Monoclinic HfZrTi2Ni4Si4 from first principles

HfZrTi2Ni4Si4 was modelled from HfTiNi2Si2 (Amm2; itself made from TiSi2 by substitution) by replacing 50% of the Hf by Zr in an ordered pattern.

Structure relaxed by r2SCAN in the program VASP. Also run on that structure: the hybrid HSE06 (VASP). Relaxed separately: PBEsol (Quantum ESPRESSO) and the machine-learned potential SevenNet-l3i5.

Computing times, on virtual CPUs of a shared Intel Xeon server
Method | k-points | One run
r2SCAN (VASP) | 7×7×5 | not given
PBEsol (Quantum ESPRESSO) | 7×7×5 | 5.7 min on 16 CPUs
r2SCAN+rVV10 (VASP) | 7×7×5 | not given
HSE06 (VASP) | 6×6×6 | not given
SevenNet-l3i5 | n/a | under 1 s on 1 CPU
One run is the wall time to compute the 12-atom cell from scratch, at fixed geometry with those k-points, plus any analysis of its bands, orbitals and charges, which differs between methods. HSE06 (VASP) takes its exact exchange from every second k-point along each axis.

The properties listed below are for a state with no moment on Ni. HSE06 tends to make a metal's bands too wide and its moments too large, so a GGA is often nearer to measurement. The density of states is a broadened average over interpolated bands, and can be 20% or more from the value at the Fermi level itself.

data_HfZrTi2Ni4Si4
_symmetry_space_group_name_H-M 'Cm'
_symmetry_Int_Tables_number 8
_cell_length_a 7.046
_cell_length_b 7.248
_cell_length_c 7.067
_cell_angle_alpha 90
_cell_angle_beta 104.44
_cell_angle_gamma 90
loop_
_atom_site_label
_atom_site_fract_x
_atom_site_fract_y
_atom_site_fract_z
Si1 0.3652 0.2503 0.4608
Si2 0.1137 0 0.4568
Si3 0.6147 0 0.457
Ti1 0.041 0.2513 0.1639
Ni1 0.2319 0.2486 0.9273
Ni2 0.8008 0 0.2011
Ni3 0.3011 0 0.2072
Zr1 0.9462 0 0.7871
Hf1 0.4475 0 0.7868

At 0 K, SevenNet-l3i5 finds no imaginary vibration in a supercell of 48 atoms.

Method | Formation energy (eV/atom) | Volume per atom (Å³) | Bulk modulus (GPa) | Density of states within 0.4 eV of E_F (states/eV per atom)
r2SCAN | −0.325 | 14.56 | n/a | 0.60
HSE06 | n/a | n/a | n/a | 0.35
PBEsol | −0.392 | 14.27 | n/a | 0.69
SevenNet-l3i5 | −0.484 | 14.54 | 164 | n/a

It has no band gap in r2SCAN, and the states at the Fermi level are mainly Ni d and Ti d. It has none in HSE06 either.